Relaxed structures: Ti2Ru

Films of Ti2Ru with (010) faces were cut to different thicknesses. Each has the bulk's composition, and bare surfaces. Indices refer to the conventional cell of the ordered crystal (Cmcm). On the cubic axes of the simpler crystal in which Ti and Ru aren't told apart, (010) is of the type {110}. The in-plane lattice was held at the bulk's, and all atoms relaxed.

The (010) surface of Ti2Ru (Cmcm), 6.6 Å film, relaxed in r2SCAN:
6
Lattice="4.4311 0 0 0 3.0925 0 0 0 17.4898" pbc="T T F"
Ti 3.323 0 6.452
Ru 1.108 1.546 6.702
Ti 1.108 0 8.602
Ti 3.323 1.546 8.888
Ru 3.323 0 10.788
Ti 1.108 1.546 11.038

The (010) surface of Ti2Ru (Cmcm), 6.6 Å film, relaxed in PBEsol:
6
Lattice="4.3978 0 0 0 3.0617 0 0 0 17.4898" pbc="T T F"
Ti 3.298 0 6.469
Ru 1.099 1.531 6.734
Ti 1.099 0 8.643
Ti 3.298 1.531 8.847
Ru 3.298 0 10.756
Ti 1.099 1.531 11.021

The (010) surface of Ti2Ru (Cmcm), 6.6 Å film, relaxed in r2SCAN+D3(BJ)-ATM:
6
Lattice="4.4179 0 0 0 3.0832 0 0 0 17.4898" pbc="T T F"
Ti 3.313 0 6.455
Ru 1.104 1.542 6.705
Ti 1.104 0 8.607
Ti 3.313 1.542 8.883
Ru 3.313 0 10.784
Ti 1.104 1.542 11.035

The (010) surface of Ti2Ru (Cmcm), 13.2 Å film, relaxed in r2SCAN+D3(BJ)-ATM:
12
Lattice="4.4179 0 0 0 3.0832 0 0 0 24.0818" pbc="T T F"
Ti 3.313 0 6.463
Ru 1.104 1.542 6.676
Ti 1.104 0 8.566
Ti 3.313 1.542 8.87
Ru 3.313 0 10.953
Ti 1.104 1.542 11.003
Ru 1.104 0 13.128
Ti 3.313 1.542 13.079
Ti 1.104 1.542 15.212
Ti 3.313 0 15.516
Ru 3.313 1.542 17.406
Ti 1.104 0 17.619

The (010) surface of Ti2Ru (Cmcm), 19.8 Å film, relaxed in r2SCAN:
18
Lattice="4.4311 0 0 0 3.0925 0 0 0 30.6739" pbc="T T F"
Ti 3.323 0 6.423
Ru 1.108 1.546 6.636
Ti 1.108 0 8.521
Ti 3.323 1.546 8.84
Ru 3.323 0 10.921
Ti 1.108 1.546 10.974
Ru 1.108 0 13.088
Ti 3.323 1.546 13.074
Ti 1.108 1.546 15.165
Ti 3.323 0 15.509
Ti 1.108 0 17.6
Ru 3.323 1.546 17.586
Ti 3.323 0 19.7
Ru 1.108 1.546 19.752
Ti 1.108 0 21.834
Ti 3.323 1.546 22.153
Ru 3.323 0 24.038
Ti 1.108 1.546 24.251

The (010) surface of Ti2Ru (Cmcm), 19.8 Å film, relaxed in PBEsol:
18
Lattice="4.3978 0 0 0 3.0617 0 0 0 30.6739" pbc="T T F"
Ti 3.298 0 6.501
Ru 1.099 1.531 6.715
Ti 1.099 0 8.611
Ti 3.298 1.531 8.863
Ru 3.298 0 10.953
Ti 1.099 1.531 11.01
Ru 1.099 0 13.111
Ti 3.298 1.531 13.087
Ti 1.099 1.531 15.19
Ti 3.298 0 15.484
Ti 1.099 0 17.587
Ru 3.298 1.531 17.563
Ti 3.298 0 19.664
Ru 1.099 1.531 19.721
Ti 1.099 0 21.811
Ti 3.298 1.531 22.063
Ru 3.298 0 23.958
Ti 1.099 1.531 24.173

The (010) surface of Ti2Ru (Cmcm), 19.8 Å film, relaxed in r2SCAN+D3(BJ)-ATM:
18
Lattice="4.4179 0 0 0 3.0832 0 0 0 30.6739" pbc="T T F"
Ti 3.313 0 6.443
Ru 1.104 1.542 6.654
Ti 1.104 0 8.543
Ti 3.313 1.542 8.854
Ru 3.313 0 10.932
Ti 1.104 1.542 10.983
Ru 1.104 0 13.095
Ti 3.313 1.542 13.08
Ti 1.104 1.542 15.169
Ti 3.313 0 15.505
Ti 1.104 0 17.594
Ru 3.313 1.542 17.579
Ti 3.313 0 19.691
Ru 1.104 1.542 19.742
Ti 1.104 0 21.82
Ti 3.313 1.542 22.131
Ru 3.313 0 24.02
Ti 1.104 1.542 24.231
